Relaxed structures from a DFT study of Au on Si's site in ZrSiO4 (I41/amd)

They can include metastable forms and reference structures, such as a clean host or a free molecule. Learned potentials proposed many of the starting structures, and made any amorphous part.

A periodic cell (AuO168Si41Zr42, atomic moments summing to 0.9 μB), relaxed in r2SCAN:
252
Lattice="-13.2452 0 5.988 -6.6226 -13.2452 0 3.3113 3.3113 14.9701" pbc="T T T"
O -4.544 -8.295 0.308
Si -3.309 -4.967 0.748
O -3.324 -6.192 1.817
O -3.295 -3.742 1.819
O -9.847 -12.782 1.86
Au -6.623 -11.582 2.245
Si -6.621 -4.962 2.243
Zr -3.295 -1.644 2.248
O -5.433 -8.364 2.63
O -1.19 -1.569 2.633
O -7.848 -8.318 2.685
O -5.387 -1.64 2.676
O -12.025 -11.583 3.318
O -7.84 -4.962 3.315
O -5.398 -4.959 3.31
O -7.854 -11.207 3.671
Zr -9.932 -4.967 3.74
Zr -3.31 -4.966 3.739
Si -6.613 -1.65 3.744
Zr -9.956 -11.569 3.791
Si -6.618 -8.305 3.751
O -9.994 -9.487 4.178
O -9.929 -7.054 4.172
O -3.337 -7.07 4.156
O -9.914 -2.874 4.153
O -3.286 -2.862 4.159
O -3.292 -0.424 4.183
O -13.248 -9.503 4.818
O -13.248 -7.07 4.817
O -6.615 -7.05 4.787
O -6.616 -2.873 4.809
O -6.623 -0.431 4.816
O -6.514 -9.466 4.888
O -0.114 -0.469 4.891
Zr -13.265 -11.591 5.249
Si -9.943 -8.269 5.247
Zr -13.242 -4.988 5.24
Zr -6.624 -4.965 5.231
Si -9.923 -1.661 5.232
Si -3.307 -1.652 5.247
Zr -6.626 -11.591 5.385
O -17.751 -11.477 5.587
O -15.338 -11.581 5.69
O -11.183 -11.585 5.682
O -11.153 -4.967 5.665
O -8.713 -4.962 5.662
O -4.529 -4.957 5.652
O -2.092 -4.966 5.652
O -8.749 -11.621 5.756
O -15.353 -8.303 6.32
O -11.157 -8.264 6.326
O -8.713 -8.293 6.308
O -4.516 -8.261 6.335
O -11.14 -1.715 6.303
O -4.538 -1.653 6.306
O -2.109 -1.673 6.342
O -8.708 -1.649 6.308
Si -16.593 -11.584 6.728
Zr -13.25 -8.285 6.741
Zr -6.613 -8.267 6.741
Si -9.932 -4.965 6.736
Si -3.31 -4.962 6.725
Zr -13.221 -1.676 6.695
Zr -6.623 -1.658 6.737
O -19.489 -12.815 6.811
Si -9.985 -11.595 6.781
O -6.626 -6.182 7.148
O -13.252 -10.372 7.172
O -6.631 -10.36 7.224
O -13.25 -6.195 7.16
O -13.239 -3.752 7.165
O -6.627 -3.746 7.154
O -6.625 0.434 7.169
O -0.004 0.427 7.224
O -16.652 -10.398 7.846
O -9.975 -10.368 7.841
O -9.93 -6.187 7.806
O -3.304 -6.181 7.793
O -9.931 -3.749 7.812
O -3.318 -3.746 7.802
O -9.981 0.431 7.793
O -3.367 0.433 7.849
Si -13.253 -11.594 8.241
Zr -16.571 -8.288 8.231
Zr -9.937 -8.276 8.243
Zr -3.306 -8.273 8.222
Si -13.243 -4.975 8.232
Si -6.626 -4.965 8.225
Zr -9.934 -1.655 8.233
Zr -3.318 -1.654 8.243
Si -0.005 1.656 8.282
O -14.479 -8.294 8.662
O -12.035 -8.279 8.66
O -7.847 -8.268 8.658
O -5.403 -8.268 8.661
O -7.845 -1.658 8.654
O -5.409 -1.659 8.658
O -1.221 -1.664 8.668
O -12.02 -1.616 8.674
O -14.476 -11.596 9.306
O -12.039 -11.589 9.322
O -14.467 -4.977 9.298
O -12.024 -4.978 9.303
O -7.843 -4.969 9.3
O -5.405 -4.97 9.292
O -1.232 1.651 9.336
O 1.227 1.657 9.326
O -18.645 -11.978 9.659
Si -13.254 -8.284 9.731
Si -6.626 -8.276 9.729
Zr -9.932 -4.968 9.729
Zr -3.309 -4.954 9.704
Si -6.628 -1.656 9.729
Si 0.002 -1.657 9.734
Si -13.25 -1.629 9.741
Zr -16.545 -11.611 9.775
Zr -3.322 1.658 9.754
O -3.307 -7.046 10.122
O -3.317 -2.864 10.146
O -16.577 -9.51 10.166
O -9.933 -9.495 10.168
O -9.935 -7.057 10.157
O -9.94 -2.883 10.158
O -9.877 -0.449 10.163
O -3.314 -0.43 10.168
O -13.247 -9.503 10.805
O -6.632 -9.499 10.798
O -13.252 -7.062 10.798
O -6.632 -7.057 10.802
O -13.253 -2.885 10.775
O -6.63 -2.876 10.799
O -6.627 -0.439 10.804
O -0.001 -0.439 10.808
Si -16.561 -8.281 11.229
Si -9.936 -8.273 11.233
Si -3.313 -8.272 11.177
Zr -13.242 -4.969 11.219
Zr -6.622 -4.968 11.217
Si -9.93 -1.666 11.233
Si -3.311 -1.653 11.23
Zr -6.612 1.652 11.233
Zr -0.002 1.65 11.236
O -11.153 -4.97 11.649
O -4.529 -4.929 11.619
O -2.083 -4.912 11.609
O -17.749 -11.561 11.74
O -15.313 -11.599 11.663
O -8.713 -4.973 11.65
O -4.529 1.66 11.665
O -2.094 1.655 11.663
O -4.542 -8.271 12.236
O -15.33 -8.279 12.288
O -11.155 -8.274 12.302
O -8.718 -8.272 12.309
O -8.716 -1.672 12.312
O -4.531 -1.652 12.301
O -2.091 -1.654 12.301
O -11.16 -1.642 12.294
Zr -13.242 -8.28 12.723
Zr -6.634 -8.29 12.719
Si -9.934 -4.971 12.721
Si -3.301 -4.917 12.678
Zr -13.259 -1.667 12.731
Zr -6.624 -1.66 12.724
Zr 0.002 -1.659 12.726
Si -3.307 1.663 12.735
Si -9.888 1.658 12.761
O -6.637 -10.387 13.126
O -13.238 -6.19 13.14
O -13.24 -3.752 13.135
O -6.637 -3.751 13.134
O -13.234 -10.373 13.152
O -6.607 -6.192 13.154
O -6.613 0.432 13.153
O 0.004 0.428 13.161
O -3.277 -6.154 13.702
O -16.502 -10.368 13.822
O -9.928 -10.364 13.806
O -9.932 -6.188 13.796
O -9.936 -3.75 13.792
O -3.312 -3.721 13.78
O -9.895 0.431 13.821
O -3.303 0.444 13.805
Zr -3.315 -8.276 14.075
Zr -9.933 -8.274 14.229
Si -13.239 -4.971 14.21
Si -6.631 -4.962 14.214
Zr -9.933 -1.664 14.227
Zr -3.31 -1.64 14.222
Si -6.608 1.653 14.224
Si 0.009 1.659 14.22
O -5.435 -8.392 14.572
O -14.459 -8.276 14.638
O -12.021 -8.28 14.644
O -12.024 -1.664 14.649
O -7.838 -1.669 14.648
O -5.4 -1.661 14.646
O -1.219 -1.65 14.649
O -7.849 -8.284 14.673
O -14.46 -4.963 15.275
O -12.022 -4.965 15.286
O -7.847 -4.973 15.29
O -5.414 -4.906 15.284
O -7.823 1.651 15.298
O -5.387 1.654 15.295
O -1.201 1.68 15.305
O 1.237 1.672 15.283
Si -13.242 -8.28 15.713
Si -6.595 -8.285 15.71
Zr -9.933 -4.97 15.715
Zr -3.333 -4.947 15.669
Si -6.619 -1.661 15.719
Zr -9.92 1.643 15.72
Zr -3.301 1.664 15.726
O -3.698 -7.046 15.786
O -16.558 -9.505 16.122
O -9.942 -7.057 16.148
O -9.931 -2.887 16.142
O -3.314 -2.872 16.144
O -9.93 -0.454 16.142
O -3.305 -0.429 16.145
O -9.935 -9.495 16.152
O -13.237 -9.499 16.786
O -13.239 -7.056 16.779
O -6.581 -7.054 16.776
O -13.237 -2.875 16.794
O -6.621 -2.877 16.797
O -6.617 -0.439 16.788
Si -9.935 -8.274 17.221
Zr -13.239 -4.962 17.201
Zr -6.621 -4.969 17.216
Si -9.932 -1.67 17.216
Zr -6.612 1.655 17.21
O -11.149 -4.966 17.636
O -8.713 -4.971 17.639
O -11.154 1.6 17.616
O -8.708 1.615 17.618
O -4.519 1.662 17.64
O -15.33 -8.274 18.223
O -11.154 -8.276 18.296
O -11.151 -1.669 18.289
O -8.712 -1.671 18.288
Zr -13.241 -8.265 18.703
Si -9.933 -4.975 18.711
Si -9.935 1.605 18.68
O -13.228 -6.17 19.106
O -13.245 -3.741 19.143
O -6.635 2.881 19.141
O -9.96 2.845 19.699
O -9.924 0.407 19.777
Si -13.25 -4.971 20.201
O -12.022 -1.662 20.637

A periodic cell (AuO64Si15Zr16, charge -1), relaxed in r2SCAN:
96
Lattice="6.6226 -6.6226 5.988 6.6226 6.6226 5.988 -6.6226 -6.6226 5.988" pbc="T T T"
O 1.183 -1.545 2.619
O -1.239 -1.669 2.672
Si -0.012 -1.638 3.726
Zr 3.366 1.688 3.822
O 3.266 -2.841 4.129
O 3.311 -0.419 4.172
O 0.02 -2.879 4.777
O 0.065 -0.446 4.826
Zr 0 -4.971 5.227
Si 3.316 -1.648 5.23
O -4.525 -5.041 5.634
O 4.476 -4.864 5.578
O -2.092 -4.988 5.681
O 2.076 -4.962 5.678
O 4.572 1.661 5.69
O 2.128 1.618 5.777
O 2.111 -1.667 6.311
O 4.544 -1.672 6.283
Zr 6.585 4.911 6.639
Si -3.332 -4.96 6.734
Si 3.33 -4.964 6.721
Zr 0.014 -1.658 6.704
Zr 6.639 -1.744 6.704
O 6.204 -6.331 6.785
Si 3.368 1.64 6.785
O 6.766 -3.744 6.906
O 0.006 -6.183 7.136
O 0.007 -3.754 7.136
O 6.636 0.404 7.167
O 6.635 2.844 7.163
O -3.422 -6.153 7.844
O 3.347 -6.206 7.765
O 3.363 -3.769 7.817
O -3.305 -3.73 7.784
O 3.391 0.41 7.837
O 3.35 2.863 7.848
Zr -3.326 -8.268 8.22
Zr 3.309 -8.284 8.224
Au 7.039 -5.385 8.224
Si 0.03 -4.969 8.217
Zr 3.335 -1.685 8.22
Si 6.622 1.623 8.232
O -1.241 -8.219 8.63
O 1.213 -8.248 8.617
O -1.211 -1.7 8.598
O 1.242 -1.738 8.612
O 5.419 -1.711 8.627
O 7.857 -1.697 8.682
O -1.193 -4.981 9.284
O 1.251 -4.985 9.279
O 5.404 1.648 9.31
O 7.837 1.644 9.311
O 5.394 -5.114 9.544
Si -0.008 -8.251 9.686
Zr 3.397 -4.984 9.743
O 7.985 -4.547 9.664
Si 0.011 -1.717 9.662
Si 6.613 -1.678 9.725
Zr 3.311 1.637 9.743
Zr 9.918 1.669 9.73
O 3.287 -7.075 10.134
O 10.02 -2.849 10.136
O 3.321 -0.461 10.134
O 3.29 -9.515 10.169
O 3.323 -2.888 10.163
O 9.945 -0.422 10.167
O -0.022 -9.497 10.692
O 0.027 -0.476 10.669
O 0.009 -7.06 10.783
O -0.01 -2.92 10.758
O 6.614 -0.425 10.767
O 6.51 -2.824 10.867
Zr -0.037 -11.593 11.163
Si 3.309 -8.279 11.217
Zr 0.039 -5.008 11.215
Si 3.299 -1.663 11.22
Si 9.929 -1.655 11.217
Zr 6.621 -4.935 11.274
O 2.09 -4.981 11.653
O 4.527 -4.943 11.743
O 2.105 -8.252 12.299
O 4.544 -8.266 12.265
O 2.067 -1.657 12.273
O 8.695 -1.671 12.266
O 11.123 -1.743 12.298
O 4.494 -1.612 12.319
Si 3.281 -4.962 12.75
Zr 6.604 -1.641 12.704
O 6.631 -6.205 13.161
O 6.622 -3.73 13.173
O 3.282 -6.182 13.817
O 3.246 -3.729 13.805
Zr 3.312 -8.276 14.209
Si 6.627 -4.974 14.211
O 5.384 -4.965 15.25
O 7.857 -4.981 15.262

A periodic cell (AuO64Si15Zr16, charge +1), relaxed in HSE06:
96
Lattice="6.6226 -6.6226 5.988 6.6226 6.6226 5.988 -6.6226 -6.6226 5.988" pbc="T T T"
O -1.207 -1.579 2.647
O 1.196 -1.589 2.647
Si -0.006 -1.627 3.746
Zr 3.363 1.656 3.756
O 3.3 -2.857 4.152
O 3.312 -0.424 4.169
O -0.007 -2.874 4.789
O -0.005 -0.454 4.87
Zr -0.005 -4.967 5.237
Si 3.311 -1.65 5.236
O -4.51 -4.971 5.59
O 4.521 -4.962 5.618
O -2.095 -4.967 5.682
O 2.091 -4.966 5.682
O 2.111 1.656 5.729
O 4.542 1.656 5.662
O 2.105 -1.664 6.321
O 4.537 -1.649 6.302
Si -3.345 -4.967 6.722
Si 3.334 -4.967 6.728
Zr -0.006 -1.683 6.716
Zr 6.618 -1.584 6.703
Zr 6.618 4.9 6.707
O 6.666 -6.17 6.811
O 6.698 -3.755 6.806
Si 3.344 1.656 6.764
O -0.006 -6.178 7.134
O -0.006 -3.756 7.135
O 6.613 0.448 7.169
O 6.613 2.866 7.17
O -3.39 -6.168 7.822
O 3.372 -6.17 7.826
O -3.39 -3.765 7.82
O 3.378 -3.767 7.829
O 3.357 0.434 7.829
O 3.356 2.876 7.83
Zr -3.324 -8.272 8.231
Zr 3.309 -8.272 8.228
Si -0.013 -4.967 8.206
Au 6.561 -4.954 8.231
Zr 3.31 -1.663 8.228
Si 6.617 1.657 8.252
O -1.229 -8.219 8.624
O 1.214 -8.222 8.625
O -1.227 -1.712 8.625
O 1.215 -1.711 8.628
O 5.418 -1.736 8.63
O 7.82 -1.719 8.637
O -1.224 -4.966 9.287
O 1.193 -4.966 9.292
O 5.406 1.655 9.324
O 7.827 1.656 9.325
O 7.805 -4.966 9.638
Si -0.008 -8.23 9.688
O 5.385 -4.999 9.662
Si -0.008 -1.701 9.691
Si 6.617 -1.686 9.733
Zr 3.334 1.655 9.741
Zr 9.903 1.657 9.75
Zr 3.221 -4.968 9.762
O 3.315 -9.479 10.137
O 3.318 -0.457 10.135
O 9.925 -0.452 10.142
O 3.293 -7.048 10.159
O 3.296 -2.887 10.159
O 9.936 -2.886 10.156
O -0.012 -9.464 10.718
O -0.01 -0.467 10.723
O -0.007 -7.031 10.792
O -0.008 -2.899 10.794
O 6.614 -0.44 10.776
O 6.608 -2.862 10.853
Zr 0.004 -11.587 11.045
Si 3.301 -8.273 11.224
Zr -0.017 -4.965 11.223
Si 3.301 -1.661 11.223
Si 9.934 -1.661 11.224
Zr 6.61 -4.97 11.401
O 2.052 -4.967 11.659
O 4.485 -4.965 11.737
O 2.076 -8.264 12.289
O 4.507 -8.285 12.309
O 2.075 -1.666 12.289
O 8.725 -1.651 12.306
O 11.159 -1.663 12.292
O 4.506 -1.648 12.309
Zr 6.615 -1.629 12.702
Si 3.251 -4.966 12.764
O 6.615 -6.202 13.185
O 6.614 -3.731 13.183
O 3.243 -6.188 13.827
O 3.242 -3.745 13.827
Zr 3.3 -8.283 14.219
Si 6.613 -4.966 14.218
O 7.851 -4.966 15.249
O 5.379 -4.966 15.253

A periodic cell (AuO64Si15Zr16, net moment 1 μB), relaxed in HSE06:
96
Lattice="6.6226 -6.6226 5.988 6.6226 6.6226 5.988 -6.6226 -6.6226 5.988" pbc="T T T"
O -1.175 -1.561 2.615
O 1.232 -1.628 2.685
Si -0.001 -1.636 3.744
Zr 3.329 1.623 3.783
O 3.33 -2.891 4.179
O 3.362 -0.46 4.153
O -0.01 -2.885 4.787
O -0.12 -0.479 4.88
Zr 0.001 -4.971 5.234
Si 3.311 -1.663 5.237
O 4.494 -5.093 5.591
O -4.492 -4.852 5.594
O -2.085 -4.96 5.685
O 2.089 -4.984 5.684
O 4.554 1.641 5.669
O 2.129 1.678 5.746
O 2.082 -1.644 6.293
O 4.515 -1.612 6.319
Si -3.334 -4.97 6.729
Si 3.338 -4.974 6.728
Zr -0.022 -1.682 6.718
Zr 6.598 -1.644 6.688
Zr 6.652 4.945 6.692
O 6.996 -6.185 6.82
O 6.247 -3.752 6.813
Si 3.36 1.662 6.774
O 0.005 -6.182 7.14
O 0 -3.762 7.14
O 6.621 0.433 7.165
O 6.629 2.869 7.166
O -3.341 -6.202 7.787
O 3.345 -3.743 7.788
O 3.35 0.445 7.843
O 3.385 2.89 7.83
O 3.412 -6.149 7.856
O -3.409 -3.795 7.857
Zr -3.303 -8.29 8.228
Zr 3.338 -8.26 8.232
Si 0.002 -4.972 8.22
Au 6.636 -4.961 8.231
Zr 3.307 -1.653 8.23
Si 6.625 1.651 8.24
O -1.204 -8.246 8.616
O 1.242 -8.211 8.628
O 7.802 -1.762 8.604
O -1.237 -1.73 8.631
O 1.209 -1.697 8.618
O 5.395 -1.691 8.672
O -1.215 -4.975 9.295
O 1.22 -4.967 9.294
O 7.836 1.648 9.319
O 5.414 1.652 9.319
O 7.844 -5.35 9.647
O 5.411 -4.602 9.64
Si 0.014 -8.236 9.685
Si -0.009 -1.705 9.688
Si 6.626 -1.685 9.732
Zr 9.914 1.629 9.738
Zr 3.336 1.674 9.742
Zr 3.297 -4.946 9.771
O 3.351 -9.46 10.118
O 3.268 -2.863 10.14
O 9.897 -0.484 10.117
O 3.327 -7.038 10.171
O 9.923 -2.905 10.17
O 3.296 -0.43 10.167
O 0.029 -9.467 10.713
O -0.023 -0.474 10.717
O -0.008 -7.043 10.79
O 0.011 -2.9 10.792
O 6.639 -0.436 10.776
O 6.743 -2.843 10.866
Zr 0.001 -11.592 11.092
Si 3.304 -8.273 11.224
Zr 0.003 -4.972 11.225
Si 3.316 -1.658 11.224
Si 9.946 -1.67 11.224
Zr 6.627 -4.974 11.357
O 2.074 -4.962 11.656
O 4.5 -4.996 11.731
O 2.068 -8.296 12.277
O 4.49 -8.322 12.33
O 2.11 -1.708 12.306
O 4.544 -1.676 12.28
O 8.76 -1.623 12.33
O 11.18 -1.646 12.277
Zr 6.646 -1.639 12.706
Si 3.269 -4.982 12.76
O 6.619 -6.206 13.177
O 6.632 -3.737 13.176
O 3.244 -6.211 13.816
O 3.277 -3.765 13.83
Zr 3.289 -8.307 14.216
Si 6.625 -4.971 14.217
O 5.391 -4.978 15.259
O 7.859 -4.965 15.259

A periodic cell (AuO64Si15Zr16, charge -1), relaxed in HSE06:
96
Lattice="6.6226 -6.6226 5.988 6.6226 6.6226 5.988 -6.6226 -6.6226 5.988" pbc="T T T"
O 0.468 0.414 0.822
O -1.171 -1.558 2.615
O 1.243 -1.637 2.705
Si -0.002 -1.632 3.746
O 1.243 1.186 3.669
Zr 3.278 1.611 3.79
O 3.388 -0.472 4.147
O 3.337 -2.9 4.196
O -0.014 -2.885 4.789
O -0.162 -0.489 4.89
Zr 0.001 -4.968 5.24
Si 3.306 -1.661 5.239
O 4.479 -5.129 5.59
O -4.478 -4.806 5.59
O -2.082 -4.954 5.69
O 2.083 -4.982 5.691
O 4.546 1.641 5.674
O 2.124 1.694 5.762
O 2.068 -1.631 6.283
O 4.495 -1.58 6.333
Si -3.335 -4.965 6.733
Si 3.336 -4.97 6.734
Zr -0.032 -1.675 6.721
Zr 6.578 -1.69 6.69
Zr 6.667 5.002 6.69
O 6.155 -3.725 6.811
Si 3.358 1.672 6.781
O 0.004 -6.178 7.148
O -0.003 -3.757 7.147
O 6.617 0.433 7.166
O 6.63 2.878 7.167
O -3.33 -6.211 7.774
O 3.331 -3.724 7.774
O 3.386 2.902 7.837
O 3.41 -6.139 7.865
O -3.409 -3.796 7.865
O 3.338 0.456 7.854
Zr -3.3 -8.29 8.234
Zr 3.347 -8.243 8.233
Si 0.001 -4.968 8.234
Au 6.627 -4.964 8.234
Zr 3.3 -1.645 8.234
Si 6.623 1.655 8.234
O -1.199 -8.252 8.614
O 1.247 -8.204 8.632
O 7.795 -1.755 8.602
O -1.246 -1.732 8.631
O 1.199 -1.683 8.614
O 5.379 -1.674 8.694
O -1.222 -4.974 9.301
O 1.223 -4.961 9.301
O 5.413 1.659 9.32
O 7.833 1.652 9.32
Si 0.017 -8.233 9.687
O 5.381 -4.502 9.657
Si -0.017 -1.703 9.687
Si 6.625 -1.68 9.734
Zr 9.916 1.622 9.748
Zr 3.33 1.688 9.747
Zr 3.347 -4.923 9.777
O 3.359 -9.446 10.116
O 3.236 -2.84 10.135
O 9.887 -0.489 10.116
O 3.33 -7.03 10.177
O 9.916 -2.905 10.178
O 3.286 -0.412 10.184
O 0.039 -9.467 10.706
O -0.04 -0.468 10.706
O -0.014 -7.045 10.794
O 0.014 -2.89 10.794
O 6.637 -0.428 10.777
O 6.783 -2.823 10.877
Zr 0 -11.59 11.149
Si 3.298 -8.265 11.228
Zr 0.001 -4.967 11.228
Si 3.317 -1.651 11.228
Si 9.948 -1.67 11.228
Zr 6.623 -4.968 11.306
O 2.078 -4.954 11.661
O 4.5 -5.007 11.75
O 2.063 -8.297 12.278
O 4.478 -8.325 12.339
O 2.128 -1.732 12.321
O 4.555 -1.681 12.272
O 8.767 -1.609 12.339
O 11.183 -1.638 12.278
Zr 6.656 -1.638 12.709
Si 3.265 -4.985 12.769
O 6.615 -6.2 13.175
O 6.631 -3.735 13.175
O 3.236 -6.214 13.825
O 3.284 -3.769 13.842
Zr 3.276 -8.315 14.223
Si 6.623 -4.967 14.222
O 5.39 -4.975 15.268
O 7.855 -4.959 15.269

A periodic cell (AuO64Si15Zr16, charge -2, net moment 1 μB), relaxed in HSE06:
96
Lattice="6.6226 -6.6226 5.988 6.6226 6.6226 5.988 -6.6226 -6.6226 5.988" pbc="T T T"
O -1.216 -1.633 2.661
O 1.23 -1.621 2.695
Si -0.008 -1.657 3.738
O 1.386 1.259 3.695
Zr 3.338 1.625 3.844
O 3.315 -2.892 4.18
O 3.397 -0.475 4.156
O -0.005 -2.906 4.788
O -0.081 -0.519 4.892
Zr -0.012 -4.986 5.236
Si 3.308 -1.666 5.237
O 4.457 -5.05 5.581
O -4.525 -4.932 5.65
O -2.104 -4.975 5.674
O 2.068 -4.979 5.682
O 4.56 1.648 5.695
O 2.126 1.7 5.809
O 2.08 -1.656 6.291
O 4.5 -1.582 6.316
Zr 6.599 -1.636 6.627
Si -3.33 -4.98 6.748
Si 3.318 -4.981 6.734
Zr -0.013 -1.686 6.722
Zr 6.624 5.076 6.691
O 6.246 -3.59 6.778
Si 3.366 1.664 6.802
O 6.609 -6.237 6.904
O -0.004 -6.191 7.138
O -0.01 -3.773 7.139
O 6.617 0.454 7.155
O 6.631 2.886 7.169
O -3.306 -6.208 7.799
O 3.341 -6.19 7.809
O -3.326 -3.767 7.831
O 3.351 -3.744 7.777
O 3.355 0.437 7.86
O 3.388 2.884 7.865
Zr -3.319 -8.273 8.229
Zr 3.334 -8.261 8.231
Si 0.02 -4.983 8.231
Au 7.112 -4.497 8.227
Zr 3.322 -1.67 8.229
Si 6.614 1.669 8.229
O -1.212 -8.241 8.598
O 1.234 -8.208 8.595
O -1.23 -1.723 8.62
O 1.22 -1.715 8.609
O 7.828 -1.681 8.628
O 5.388 -1.656 8.66
O -1.195 -4.98 9.304
O 1.236 -4.965 9.291
O 5.405 1.644 9.321
O 7.824 1.638 9.32
O 5.357 -4.989 9.558
Si 0.014 -8.229 9.657
Si 0.001 -1.705 9.677
Si 6.616 -1.682 9.711
Zr 9.911 1.637 9.739
Zr 3.429 -4.972 9.77
Zr 3.303 1.655 9.755
O 3.3 -2.869 10.143
O 9.913 -0.471 10.132
O 3.316 -9.495 10.151
O 3.301 -7.073 10.163
O 9.922 -2.889 10.154
O 3.293 -0.442 10.163
O 0.046 -9.47 10.649
O -0.008 -0.457 10.669
O -0.002 -7.036 10.765
O 0.005 -2.89 10.778
O 6.665 -2.878 10.807
O 6.623 -0.457 10.785
Zr -0.048 -11.609 11.204
Si 3.302 -8.289 11.226
Zr 6.607 -5.023 11.242
Zr 0.034 -4.939 11.222
Si 3.308 -1.665 11.224
Si 9.93 -1.671 11.221
O 2.083 -4.969 11.671
O 4.516 -4.978 11.782
O 2.084 -8.296 12.293
O 4.502 -8.306 12.316
O 2.103 -1.672 12.304
O 4.532 -1.681 12.283
O 8.725 -1.659 12.297
O 11.145 -1.673 12.285
Zr 6.628 -1.672 12.692
Si 3.267 -4.972 12.772
O 6.619 -6.214 13.171
O 6.621 -3.741 13.166
O 3.25 -6.203 13.828
O 3.256 -3.753 13.84
Zr 3.298 -8.299 14.217
Si 6.622 -4.974 14.217
O 5.382 -4.977 15.264
O 7.854 -4.975 15.269

A periodic cell (AuO64Si15Zr16, charge -3), relaxed in HSE06:
96
Lattice="6.6226 -6.6226 5.988 6.6226 6.6226 5.988 -6.6226 -6.6226 5.988" pbc="T T T"
O -1.218 -1.643 2.678
O 1.239 -1.633 2.684
Si 0.007 -1.658 3.731
Zr 3.319 1.645 3.833
O 3.359 -0.463 4.149
O 3.338 -2.884 4.195
O 0.002 -2.902 4.789
O -0.006 -0.511 4.876
Zr -0.017 -4.984 5.239
Si 3.32 -1.648 5.24
O 4.431 -5.09 5.569
O -4.513 -4.945 5.647
O -2.102 -4.984 5.663
O 2.057 -4.972 5.687
O 4.553 1.659 5.693
O 2.12 1.671 5.803
O 2.096 -1.664 6.298
O 4.508 -1.525 6.315
Si 3.311 -4.986 6.736
O 6.041 -3.569 6.744
Zr 0.006 -1.676 6.719
Zr 6.626 -1.688 6.661
Zr 6.63 5.08 6.673
Si -3.32 -4.964 6.751
Si 3.358 1.66 6.798
O 6.546 -6.283 6.885
O -0.011 -6.191 7.147
O -0.013 -3.771 7.144
O 6.594 0.448 7.144
O 6.631 2.873 7.169
O -3.302 -6.196 7.799
O 3.327 -6.2 7.803
O -3.204 -3.74 7.808
O 3.347 -3.745 7.775
O 3.355 0.438 7.863
O 3.372 2.884 7.858
Zr -3.311 -8.261 8.239
Zr 3.343 -8.262 8.23
Si 0.016 -4.982 8.238
Au 7.155 -4.263 8.159
Zr 3.344 -1.67 8.224
Si 6.61 1.655 8.224
O -1.201 -8.259 8.632
O 1.246 -8.205 8.587
O -1.212 -1.714 8.612
O 1.239 -1.727 8.602
O 5.409 -1.644 8.666
O 7.872 -1.499 8.67
O -1.193 -4.993 9.315
O 1.232 -4.971 9.294
O 5.403 1.644 9.319
O 7.821 1.63 9.319
O 8.011 -5.212 9.623
O 5.322 -5.09 9.58
Si 0.045 -8.245 9.674
Si 0.018 -1.716 9.668
Si 6.642 -1.66 9.714
Zr 9.913 1.639 9.742
Zr 3.439 -4.977 9.784
Zr 3.294 1.652 9.752
O 3.328 -2.866 10.147
O 9.922 -2.874 10.147
O 9.95 -0.462 10.137
O 3.325 -9.5 10.157
O 3.281 -7.081 10.166
O 3.312 -0.446 10.16
O 0.019 -0.462 10.646
O 0.15 -9.486 10.661
O 0.022 -7.052 10.777
O 0.011 -2.902 10.765
O 6.668 -2.856 10.815
O 6.601 -0.448 10.81
Si 3.314 -8.291 11.229
Zr 0.027 -4.959 11.229
Zr 6.601 -5.015 11.191
Si 3.325 -1.663 11.226
Si 9.938 -1.663 11.22
Zr -0.06 -11.628 11.255
O 2.081 -4.971 11.687
O 4.521 -4.931 11.803
O 2.115 -8.305 12.318
O 4.531 -8.272 12.295
O 2.117 -1.665 12.299
O 4.537 -1.675 12.302
O 11.145 -1.693 12.289
O 8.725 -1.647 12.286
Zr 6.636 -1.673 12.705
Si 3.268 -4.954 12.782
O 6.613 -6.212 13.167
O 6.632 -3.735 13.172
O 3.28 -6.187 13.834
O 3.243 -3.738 13.854
Zr 3.312 -8.29 14.219
Si 6.626 -4.973 14.218
O 5.389 -4.961 15.273
O 7.864 -4.991 15.262
